Relaxed structures: Mo2SSe3

Biaxial strain was applied to Mo2SSe3 in the (0001) plane. Positive strain is tensile. The atoms and the rest of the lattice relaxed, so that the only stress is the imposed one.

Mo2SSe3 (P3m1), +1% biaxial strain in the (0001) plane, relaxed in rev-vdW-DF2 (VASP):
{"group": "P3m1", "cell": {"a": 3.3, "c": 12.784}, "sites": [["Mo", "1b", "1/3", "2/3", 0.2474], ["Mo", "1c", "2/3", "1/3", 0.7574], ["S", "1b", "1/3", "2/3", 0.8756], ["Se", "1b", "1/3", "2/3", 0.6251], ["Se", "1c", "2/3", "1/3", 0.116], ["Se", "1c", "2/3", "1/3", 0.3785]]}

Mo2SSe3 (P3m1), +2% biaxial strain in the (0001) plane, relaxed in rev-vdW-DF2 (VASP):
{"group": "P3m1", "cell": {"a": 3.333, "c": 12.727}, "sites": [["Mo", "1b", "1/3", "2/3", 0.2474], ["Mo", "1c", "2/3", "1/3", 0.7574], ["S", "1b", "1/3", "2/3", 0.8754], ["Se", "1b", "1/3", "2/3", 0.6253], ["Se", "1c", "2/3", "1/3", 0.1163], ["Se", "1c", "2/3", "1/3", 0.3782]]}

Mo2SSe3 (P3m1), +3% biaxial strain in the (0001) plane, relaxed in rev-vdW-DF2 (VASP):
{"group": "P3m1", "cell": {"a": 3.365, "c": 12.673}, "sites": [["Mo", "1b", "1/3", "2/3", 0.2474], ["Mo", "1c", "2/3", "1/3", 0.7573], ["S", "1b", "1/3", "2/3", 0.8751], ["Se", "1b", "1/3", "2/3", 0.6255], ["Se", "1c", "2/3", "1/3", 0.1167], ["Se", "1c", "2/3", "1/3", 0.378]]}

Mo2SSe3 (P3m1), +3% biaxial strain in the (0001) plane, other dimensions held, relaxed in rev-vdW-DF2 (VASP):
{"group": "P3m1", "cell": {"a": 3.365, "c": 12.844}, "sites": [["Mo", "1b", "1/3", "2/3", 0.2474], ["Mo", "1c", "2/3", "1/3", 0.7573], ["S", "1b", "1/3", "2/3", 0.8736], ["Se", "1b", "1/3", "2/3", 0.6271], ["Se", "1c", "2/3", "1/3", 0.1183], ["Se", "1c", "2/3", "1/3", 0.3763]]}
